Relaxed structures: V2Pt2S6TeSe

In V2Pt2S6TeSe, the spins of the V atoms were started parallel, alternating in sign from one plane of V to the next, or absent. Indices refer to the conventional cell of the ordered crystal (P1). The atoms, the lattice and the sizes of the moments relaxed in each state.

V2Pt2S6TeSe (P1), spins ferromagnetic, relaxed in r2SCAN+D3(BJ):
12
Lattice="-3.6547 -1.7505 -5.2077 -6.5712 1.7578 -0.1572 2.9125 3.5092 -5.0533" pbc="T T T"
S -2.735 1.774 -9.159
V -2.364 0.005 -7.524
V -2.407 3.51 -7.474
S -4.566 3.504 -6.903
S -4.501 0.012 -6.823
S -1.39 1.768 -6.23
Pt -3.624 1.782 -5.382
S -5.646 1.741 -4.101
Se -2.982 3.516 -3.756
Te -2.82 0.002 -3.64
S -4.305 1.75 -1.183
Pt -6.542 1.736 -0.335

V2Pt2S6TeSe (P1), spins ferromagnetic, relaxed in rVV10:
12
Lattice="-3.6253 -1.7614 -5.3123 -6.5729 1.7814 -0.1263 2.9371 3.544 -5.193" pbc="T T T"
S -2.708 1.8 -9.355
V -2.334 0.016 -7.706
V -2.378 3.548 -7.637
S -4.559 3.542 -7.068
S -4.489 0.017 -6.98
S -1.341 1.794 -6.391
Pt -3.599 1.805 -5.487
S -5.648 1.76 -4.157
Se -2.926 3.557 -3.807
Te -2.758 0.011 -3.687
S -4.285 1.774 -1.211
Pt -6.543 1.76 -0.303

V2Pt2S6TeSe (P1), spins ferromagnetic, relaxed in HSE06+D3(BJ):
12
Lattice="-3.4371 -1.735 -5.0463 -6.2878 1.7478 -0.0785 2.8441 3.484 -4.9723" pbc="T T T"
S -2.567 1.758 -8.922
V -2.164 0.01 -7.298
V -2.203 3.487 -7.259
S -4.292 0.018 -6.663
S -4.353 3.476 -6.742
S -1.182 1.753 -6.034
Pt -3.416 1.774 -5.234
S -5.407 1.736 -3.945
Se -2.778 3.496 -3.628
Te -2.617 0.005 -3.518
S -4.033 1.747 -1.069
Pt -6.272 1.723 -0.269

V2Pt2S6TeSe (P1), spins alternating (001) planes, relaxed in r2SCAN+D3(BJ):
12
Lattice="6.6362 -0.0868 -0.0319 -3.2606 5.9759 -0.0058 1.5346 2.8283 5.9786" pbc="T T T"
V 1.785 3.216 0.153
S 1.061 5.17 0.932
S -0.206 2.05 0.968
S 2.888 2.126 1.963
Se 4.442 5.169 1.953
Pt 2.34 4.266 2.862
V 0.848 1.64 3.125
S 0.24 3.63 3.945
S 2.251 6.398 3.96
S 5.335 6.481 4.936
Te 3.701 3.552 4.978
Pt 4.778 8.608 5.869

V2Pt2S6TeSe (P1), spins alternating (001) planes, relaxed in rVV10:
12
Lattice="6.7128 -0.0178 0.0141 -3.236 5.9866 -0.0106 1.6243 2.8839 6.0693" pbc="T T T"
V 1.835 3.27 0.184
S -0.176 2.09 0.992
S 1.093 5.238 0.963
S 2.951 2.154 1.992
Se 4.602 5.241 2.029
Pt 2.431 4.328 2.93
V 0.897 1.683 3.175
S 0.273 3.687 4.004
S 2.373 6.501 4.059
S 5.489 6.573 5.038
Te 3.87 3.607 5.075
Pt 4.968 8.742 5.996

V2Pt2S6TeSe (P1), spins alternating (001) planes, relaxed in HSE06+D3(BJ):
12
Lattice="6.3741 0.0207 -0.0453 -3.0375 5.7852 -0.0205 1.5066 2.7653 5.9123" pbc="T T T"
V 1.786 3.162 0.139
S 1.028 5.09 0.899
S -0.201 2.033 0.961
S 2.87 2.074 1.934
Se 4.376 5.086 1.903
Pt 2.294 4.201 2.812
V 0.859 1.599 3.095
S 0.213 3.565 3.887
S 2.225 6.307 3.904
Te 3.632 3.48 4.909
S 5.284 6.36 4.858
Pt 4.693 8.471 5.777

V2Pt2S6TeSe (P1), no spin, relaxed in r2SCAN+D3(BJ):
12
Lattice="-3.7018 -1.6919 -5.3827 -6.5295 1.6747 -0.2366 2.8548 3.4325 -5.1755" pbc="T T T"
S -2.823 1.747 -9.456
V -2.448 0.192 -7.775
V -2.477 3.283 -7.723
S -4.614 3.385 -7.14
S -4.551 0.022 -7.038
S -1.409 1.729 -6.395
Pt -3.658 1.719 -5.547
S -5.664 1.685 -4.215
Se -2.975 3.415 -3.898
Te -2.824 -0.014 -3.767
S -4.317 1.684 -1.377
Pt -6.499 1.644 -0.437

V2Pt2S6TeSe (P1), no spin, relaxed in rVV10:
12
Lattice="-3.6908 -1.7161 -5.4574 -6.5544 1.7128 -0.2138 2.8819 3.4891 -5.2741" pbc="T T T"
S -2.818 1.78 -9.586
V -2.441 0.175 -7.888
V -2.467 3.377 -7.829
S -4.633 3.453 -7.27
S -4.568 0.023 -7.157
S -1.371 1.763 -6.52
Pt -3.645 1.751 -5.635
S -5.686 1.72 -4.264
Se -2.947 3.474 -3.928
Te -2.777 -0.006 -3.792
S -4.305 1.721 -1.385
Pt -6.522 1.684 -0.416

V2Pt2S6TeSe (P1), no spin, relaxed in HSE06+D3(BJ):
12
Lattice="-3.4466 -1.6689 -5.2207 -6.2238 1.6437 -0.1275 2.8128 3.3953 -5.1291" pbc="T T T"
S -2.596 1.739 -9.276
V -2.181 0.255 -7.585
V -2.208 3.18 -7.537
S -4.343 3.323 -6.994
S -4.284 0.032 -6.883
S -1.163 1.712 -6.174
Pt -3.429 1.701 -5.379
S -5.38 1.656 -4.03
Se -2.724 3.381 -3.769
Te -2.592 -0.026 -3.648
S -4.041 1.663 -1.249
Pt -6.203 1.605 -0.341
